Computed properties of Pb2WReO6 (Fm-3m)

This crystal was modelled from Sr2CrReO6 (Fm-3m) by replacing Cr by W, then replacing Sr by Pb.

We optimised the atoms and lattice with plane-wave PBEsol in VASP, keeping the symmetry. We then ran SCAN (VASP) and PBE (GPAW) on the result. For comparison we relaxed it with the machine-learned potential CHGNet 0.3.0.

Computing times, on virtual CPUs of a shared server
Method | k-points | One run
PBEsol (VASP) | 7×7×7 | not given
PBE (GPAW) | 7×7×7 | 6.2 min on 2 CPUs
SCAN (VASP) | 7×7×7 | not given
CHGNet 0.3.0 | n/a | under 1 s on 1 CPU
One run is the wall time to compute the 10-atom cell from scratch, at fixed geometry with those k-points, plus any analysis of its bands, orbitals and charges, which differs between methods.

A machine-learned potential finds that this structure, once disturbed, distorts and gains at least 24 meV per atom. PBEsol often misses the gap of magnetic compounds like this one. The density of states is a broadened average over interpolated bands, and can be 20% or more from the value at the Fermi level itself. The spins were started parallel, and another order may lie lower.

Cubic, Fm-3m (No. 225), with a = 7.963 Å
O 24e (0, 0, 0.253)
W 4b (0, 0, 1/2)
Pb 8c (1/4, 1/4, 1/4)
Re 4a (0, 0, 0)

Property | Method and value
Formation energy (eV/atom) | PBEsol gives −1.440
Spin moment per atom (μB) | PBEsol gives 0.03, SCAN gives 0.11, PBE gives 0.08
Volume per atom (Å³) | PBEsol gives 12.62, CHGNet 0.3.0 gives 13.71
Density of states at E_F (states/eV per atom) | PBEsol gives 0.45, SCAN gives 0.23, PBE gives 0.38

It has no band gap in PBEsol.

At 0 K, CHGNet 0.3.0 finds it unstable, with imaginary vibration at the zone centre (down to 171i cm⁻¹).